Tetragonal Hg4SSe2Te from first principles

Hg4SSe2Te was modelled from Cd4SSe2Te (I-42m) by replacing Cd by Hg.

How was it computed?
Structure relaxed by r2SCAN in our DFT code. Relaxed separately: the hybrid HISS+SOC (our DFT code), PBEsol (our DFT code) and the machine-learned potential PET-OMat-S.

Computing times, on virtual CPUs of a shared AMD EPYC server
Method | k-points | One run
r2SCAN (our DFT code) | 6×6×6 | 91 s on 1 CPU
PBEsol (our DFT code) | 6×6×6 | 70 s on 1 CPU
LAK (VASP) | 6×6×6 | not given
HSE06 (our DFT code) | 3×3×3 | 61 s on 2 CPUs
HISS+SOC (our DFT code) | 3×3×3 | 3.9 min on 6 CPUs
PET-OMat-S | n/a | under 1 s on 1 CPU
One run is the wall time to compute the 8-atom cell from scratch, at fixed geometry with those k-points, plus any analysis of its bands, orbitals and charges, which differs between methods. Semilocal runs correct the energies, forces and stresses of HSE06 (our DFT code) and HISS+SOC (our DFT code) for a coarse k-mesh, and a single run's time leaves them out.

The formation energy's elemental references include the S8 molecule. HISS is a doubly range-separated hybrid on PBE, with exact exchange only at middle range.

Where are the atoms?
Tetragonal, I-42m (No. 121), with a = 6.221 Å, c = 12.401 Å
S 2b (0, 0, 1/2)
Se 4d (0, 1/2, 1/4)
Hg 8i (0.267, 0.267, 0.1259)
Te 2a (0, 0, 0)

Hg has 1 S at 2.58, 2 Se at 2.69 and 1 Te at 2.82 Å.

What does the calculation predict?
Property | r2SCAN | HISS+SOC | PBEsol | PET-OMat-S
Band gap (eV) | 0.00 | 0.15 | 0.00 | n/a
Formation energy (eV/atom) | −0.227 | n/a | −0.185 | −0.162
Volume per atom (Å³) | 29.99 | 28.92 | 29.21 | 31.24
Bulk modulus (GPa) | n/a | n/a | 51 | 40
Shear modulus (GPa) | n/a | n/a | 14 | 13
Debye temperature from elasticity (K) | n/a | n/a | 147 | 143

It has no band gap in r2SCAN.

What is known of its stability?
At 0 K, r2SCAN finds no imaginary vibration at the zone centre.